Relaxed structures: HgTeSe2

In HgTeSe2, a fraction x of the Se atoms was replaced by S. Every composition used one cell of 8 atoms with 4 of these sites, and the atoms and the lattice relaxed.

Hg2Te2Se3S (Cm), relaxed in HSE06+D3 (VASP):
{"group": "Cm", "cell": {"a": 14.351, "b": 3.922, "c": 7.974, "beta": 103.32}, "sites": [["Hg", "2a", 0.0042, 0.5, 0.5057], ["Hg", "2a", 0.4988, 0.5, 0.998], ["S", "2a", 0.1192, 0.5, 0.7761], ["Se", "2a", 0.1194, 0, 0.2812], ["Se", "2a", 0.3771, 0.5, 0.7162], ["Se", "2a", 0.3851, 0, 0.2217], ["Te", "2a", 0.2444, 0, 0.7505], ["Te", "2a", 0.2518, 0.5, 0.2505]]}

Hg2Te2Se3S (Cm), relaxed in rVV10 (our DFT code):
{"group": "Cm", "cell": {"a": 14.53, "b": 4.041, "c": 7.843, "beta": 102.39}, "sites": [["Hg", "2a", 0.0007, 0, 0.9953], ["Hg", "2a", 0.0038, 0.5, 0.5065], ["S", "2a", 0.1184, 0.5, 0.79], ["Se", "2a", 0.12, 0, 0.2941], ["Se", "2a", 0.376, 0.5, 0.7026], ["Se", "2a", 0.3849, 0, 0.2089], ["Te", "2a", 0.2442, 0, 0.7522], ["Te", "2a", 0.252, 0.5, 0.2503]]}

HgTeSeS (C2/m), relaxed in rVV10 (our DFT code):
{"group": "C2/m", "cell": {"a": 14.39, "b": 3.996, "c": 7.811, "beta": 102.09}, "sites": [["Hg", "2a", 0, 0, 0], ["Hg", "2d", 0, 0.5, 0.5], ["S", "4i", 0.1132, 0.5, 0.7831], ["Se", "4i", 0.1244, 0, 0.2931], ["Te", "4i", 0.2418, 0, 0.7518]]}

HgTeSeS (C2/m), relaxed in r2SCAN+D3(BJ) (our DFT code):
{"group": "C2/m", "cell": {"a": 14.128, "b": 3.906, "c": 7.756, "beta": 101.59}, "sites": [["Hg", "2a", 0, 0, 0], ["Hg", "2d", 0, 0.5, 0.5], ["S", "4i", 0.1119, 0.5, 0.7768], ["Se", "4i", 0.1225, 0, 0.2851], ["Te", "4i", 0.2419, 0, 0.7518]]}

HgTeSeS (C2/m), relaxed in LDA (CP2K) (doubtful: it relaxed to a cell whose proportions differ from the given one's by over 8%):
{"group": "C2/m", "cell": {"a": 13.758, "b": 3.918, "c": 7.382, "beta": 99.86}, "sites": [["Hg", "2a", 0, 0, 0], ["Hg", "2d", 0, 0.5, 0.5], ["S", "4i", 0.1103, 0.5, 0.7927], ["Se", "4i", 0.1219, 0, 0.3021], ["Te", "4i", 0.2421, 0, 0.7531]]}

Hg2Te2SeS3 (Cm), relaxed in rVV10 (our DFT code):
{"group": "Cm", "cell": {"a": 14.265, "b": 3.95, "c": 7.77, "beta": 102.35}, "sites": [["Hg", "2a", 0.0003, 0, 0.9956], ["Hg", "2a", 0.0038, 0.5, 0.5068], ["S", "2a", 0.1141, 0, 0.2808], ["S", "2a", 0.1236, 0.5, 0.7875], ["S", "2a", 0.3822, 0.5, 0.7152], ["Se", "2a", 0.38, 0, 0.2119], ["Te", "2a", 0.2438, 0.5, 0.252], ["Te", "2a", 0.2522, 0, 0.7503]]}

Hg2Te2SeS3 (Cm), relaxed in r2SCAN+D3(BJ) (our DFT code):
{"group": "Cm", "cell": {"a": 14.003, "b": 3.865, "c": 7.712, "beta": 101.77}, "sites": [["Hg", "2a", 0.0039, 0.5, 0.5067], ["Hg", "2a", 0.5, 0.5, 0.9959], ["S", "2a", 0.1128, 0, 0.2745], ["S", "2a", 0.1218, 0.5, 0.7806], ["S", "2a", 0.3836, 0.5, 0.7214], ["Se", "2a", 0.3819, 0, 0.2193], ["Te", "2a", 0.2439, 0.5, 0.2517], ["Te", "2a", 0.2521, 0, 0.75]]}

HgTeS2 (C2/m), relaxed in HSE06+D3 (VASP):
{"group": "C2/m", "cell": {"a": 7.841, "b": 3.806, "c": 7.17, "beta": 108.94}, "sites": [["Hg", "2a", 0, 0, 0], ["S", "4i", 0.1529, 0, 0.7626], ["Te", "2d", 0, 0.5, 0.5]]}

HgTeS2 (C2/m), relaxed in rVV10 (our DFT code):
{"group": "C2/m", "cell": {"a": 7.722, "b": 3.905, "c": 7.288, "beta": 108.92}, "sites": [["Hg", "2a", 0, 0, 0], ["S", "4i", 0.1635, 0, 0.7629], ["Te", "2d", 0, 0.5, 0.5]]}

HgTeS2 (C2/m), relaxed in r2SCAN+D3(BJ) (our DFT code):
{"group": "C2/m", "cell": {"a": 7.659, "b": 3.824, "c": 7.204, "beta": 109.71}, "sites": [["Hg", "2a", 0, 0, 0], ["S", "4i", 0.1591, 0, 0.7659], ["Te", "2d", 0, 0.5, 0.5]]}

HgTeS2 (C2/m), relaxed in LDA (CP2K) (doubtful: it relaxed to a cell whose proportions differ from the given one's by over 8%):
{"group": "C2/m", "cell": {"a": 7.304, "b": 3.83, "c": 7.1, "beta": 110.27}, "sites": [["Hg", "2a", 0, 0, 0], ["S", "4i", 0.1752, 0, 0.7685], ["Te", "2d", 0, 0.5, 0.5]]}
